Relaxed structures: BaY2Ag3

The outermost plane of Ba on both faces of a (110) film of BaY2Ag3 was replaced by Ca, Sr or Eu. The film has 18 atoms in its cell. They relaxed, at the in-plane lattice that an earlier step gave it.

A (110) film of BaY2Ag3, about 8 Å thick (on the ordered crystal's own axes), relaxed in PBEsol:
18
Lattice="11.1638 0 0 0 5.2381 0 0 0 18.2381" pbc="T T F"
Ba 0 2.619 6.108
Ag 2.3 0 6.639
Ag 8.864 0 6.639
Y 3.836 2.619 6.598
Y 7.328 2.619 6.598
Ag 5.582 0 6.738
Ba 0 0 9.119
Y 3.822 0 9.119
Y 7.342 0 9.119
Ag 2.297 2.619 9.119
Ag 5.582 2.619 9.119
Ag 8.866 2.619 9.119
Ag 5.582 0 11.5
Ag 2.3 0 11.599
Ag 8.864 0 11.599
Y 3.836 2.619 11.64
Y 7.328 2.619 11.64
Ba 0 2.619 12.13

A (110) film of BaY2Ag3, about 8 Å thick (on the ordered crystal's own axes), relaxed in r2SCAN:
18
Lattice="11.1638 0 0 0 5.2381 0 0 0 18.2381" pbc="T T F"
Ba 0 2.619 5.932
Y 3.837 2.619 6.544
Y 7.327 2.619 6.544
Ag 2.277 0 6.588
Ag 8.887 0 6.588
Ag 5.582 0 6.69
Ba 0 0 9.119
Y 3.825 0 9.119
Y 7.338 0 9.119
Ag 2.314 2.619 9.119
Ag 5.582 2.619 9.119
Ag 8.85 2.619 9.119
Ag 5.582 0 11.548
Ag 2.277 0 11.65
Ag 8.887 0 11.65
Y 3.837 2.619 11.694
Y 7.327 2.619 11.694
Ba 0 2.619 12.306

A (110) film of BaY2Ag3, about 8 Å thick (on the ordered crystal's own axes), with Ca for the outermost Ba, relaxed in PBEsol:
18
Lattice="11.1638 0 0 0 5.2381 0 0 0 19.0225" pbc="T T F"
Ca 0 2.619 6.891
Y 3.801 2.619 7.012
Y 7.362 2.619 7.012
Ag 2.178 0 7.076
Ag 5.582 0 7.138
Ag 8.986 0 7.076
Ba 0 0 9.511
Y 3.812 0 9.511
Y 7.352 0 9.511
Ag 2.232 2.619 9.511
Ag 5.582 2.619 9.511
Ag 8.932 2.619 9.511
Ag 2.178 0 11.947
Ag 5.582 0 11.884
Ag 8.986 0 11.947
Y 3.801 2.619 12.01
Y 7.362 2.619 12.01
Ca 0 2.619 12.131

A (110) film of BaY2Ag3, about 8 Å thick (on the ordered crystal's own axes), with Ca for the outermost Ba, relaxed in r2SCAN:
18
Lattice="11.1638 0 0 0 5.2381 0 0 0 19.0225" pbc="T T F"
Ca 0 2.619 6.78
Ag 2.145 0 7.023
Ag 9.019 0 7.023
Y 3.795 2.619 6.962
Y 7.369 2.619 6.962
Ag 5.582 0 7.102
Ba 0 0 9.511
Y 3.809 0 9.511
Y 7.355 0 9.511
Ag 2.228 2.619 9.511
Ag 5.582 2.619 9.511
Ag 8.935 2.619 9.511
Ag 5.582 0 11.92
Ag 2.145 0 12
Ag 9.019 0 12
Y 3.795 2.619 12.061
Y 7.369 2.619 12.061
Ca 0 2.619 12.242

A (110) film of BaY2Ag3, about 8 Å thick (on the ordered crystal's own axes), with Sr for the outermost Ba, relaxed in PBEsol:
18
Lattice="11.1638 0 0 0 5.2381 0 0 0 19.0225" pbc="T T F"
Sr 0 2.619 6.673
Y 3.829 2.619 7.003
Y 7.335 2.619 7.003
Ag 2.249 0 7.052
Ag 5.582 0 7.126
Ag 8.915 0 7.052
Ba 0 0 9.511
Y 3.824 0 9.511
Y 7.34 0 9.511
Ag 2.269 2.619 9.511
Ag 5.582 2.619 9.511
Ag 8.895 2.619 9.511
Ag 5.582 0 11.896
Ag 2.249 0 11.97
Ag 8.915 0 11.97
Y 3.829 2.619 12.019
Y 7.335 2.619 12.019
Sr 0 2.619 12.349

A (110) film of BaY2Ag3, about 8 Å thick (on the ordered crystal's own axes), with Sr for the outermost Ba, relaxed in r2SCAN:
18
Lattice="11.1638 0 0 0 5.2381 0 0 0 19.0225" pbc="T T F"
Sr 0 2.619 6.534
Ag 2.223 0 6.998
Ag 8.941 0 6.998
Y 3.826 2.619 6.95
Y 7.338 2.619 6.95
Ag 5.582 0 7.087
Ba 0 0 9.511
Y 3.819 0 9.511
Y 7.345 0 9.511
Ag 2.272 2.619 9.511
Ag 5.582 2.619 9.511
Ag 8.892 2.619 9.511
Ag 5.582 0 11.935
Ag 2.223 0 12.024
Ag 8.941 0 12.024
Y 3.826 2.619 12.072
Y 7.338 2.619 12.072
Sr 0 2.619 12.489

A (110) film of BaY2Ag3, about 8 Å thick (on the ordered crystal's own axes), with Eu for the outermost Ba, spin-polarized, relaxed in PBEsol:
18
Lattice="11.1638 0 0 0 5.2381 0 0 0 19.0225" pbc="T T F"
Eu 0 2.619 6.832
Y 3.798 2.619 7.01
Y 7.366 2.619 7.01
Ag 2.2 0 7.056
Ag 5.582 0 7.143
Ag 8.964 0 7.056
Ba 0 0 9.511
Y 3.808 0 9.511
Y 7.356 0 9.511
Ag 2.225 2.619 9.511
Ag 5.582 2.619 9.511
Ag 8.938 2.619 9.511
Ag 5.582 0 11.88
Ag 2.2 0 11.967
Ag 8.964 0 11.967
Y 3.798 2.619 12.012
Y 7.366 2.619 12.012
Eu 0 2.619 12.191

A (110) film of BaY2Ag3, about 8 Å thick (on the ordered crystal's own axes), with Eu for the outermost Ba, spin-polarized, relaxed in r2SCAN:
18
Lattice="11.1638 0 0 0 5.2381 0 0 0 19.0225" pbc="T T F"
Eu 0 2.619 6.666
Ag 2.192 0 6.994
Ag 8.972 0 6.994
Y 3.796 2.619 6.951
Y 7.368 2.619 6.951
Ag 5.582 0 7.104
Ba 0 0 9.511
Y 3.802 0 9.511
Y 7.362 0 9.511
Ag 2.231 2.619 9.511
Ag 5.582 2.619 9.511
Ag 8.933 2.619 9.511
Ag 5.582 0 11.919
Ag 2.192 0 12.029
Ag 8.972 0 12.029
Y 3.796 2.619 12.071
Y 7.368 2.619 12.071
Eu 0 2.619 12.356
